Trigonal Mg2LaAs2 from first principles

The starting structure is a calculated one, made by putting other elements into a structure from the Materials Project or the Crystallography Open Database and relaxing it with the learned potential PET-OMat.

Structure relaxed by PBEsol in the program VASP. Also run on that structure: the hybrid HSE06 (VASP). Relaxed separately: the machine-learned potential PET-MAD-S 1.6 and r2SCAN (VASP).

Computing times, on virtual CPUs of a shared AMD EPYC server
Method | k-points | One run
PBEsol (VASP) | 10×10×5 | 78 s on 1 CPU
r2SCAN (VASP) | 10×10×5 | 5.9 min on 1 CPU
HSE06 (VASP) | 10×10×6 | 12 min on 16 CPUs
PET-MAD-S 1.6 | n/a | under 1 s on 1 CPU
One run is the wall time to compute the 5-atom cell from scratch, at fixed geometry with those k-points, plus any analysis of its bands, orbitals and charges, which differs between methods. HSE06 (VASP) takes its exact exchange from every second k-point along each axis.

HSE06 tends to make a metal's bands too wide and its moments too large, so a GGA is often nearer to measurement. The density of states is a broadened average over interpolated bands, and can be 20% or more from the value at the Fermi level itself.

Formation energy (eV/atom): PBEsol gives −0.946, PET-MAD-S 1.6 gives −1.131, r2SCAN gives −1.133
Volume per atom (Å³): PBEsol gives 23.58, PET-MAD-S 1.6 gives 24.21, r2SCAN gives 24.05
Bulk modulus (GPa): PBEsol gives 66, PET-MAD-S 1.6 gives 60
Density of states at E_F (states/eV per atom): PBEsol gives 0.37, HSE06 gives 0.28, r2SCAN gives 0.36
Shear modulus (GPa): PBEsol gives 39, PET-MAD-S 1.6 gives 35
Debye temperature from elasticity (K): PBEsol gives 330, PET-MAD-S 1.6 gives 315

It has no band gap in PBEsol. It has none in HSE06 either.

At 0 K, PBEsol finds no imaginary vibration at the zone centre.

data_Mg2LaAs2
_symmetry_space_group_name_H-M 'P-3m1'
_symmetry_Int_Tables_number 164
_cell_length_a 4.359
_cell_length_b 4.359
_cell_length_c 7.166
_cell_angle_alpha 90
_cell_angle_beta 90
_cell_angle_gamma 120
loop_
_atom_site_label
_atom_site_fract_x
_atom_site_fract_y
_atom_site_fract_z
Mg1 0.3333 0.6667 0.3651
As1 0.6667 0.3333 0.2557
La1 0 0 0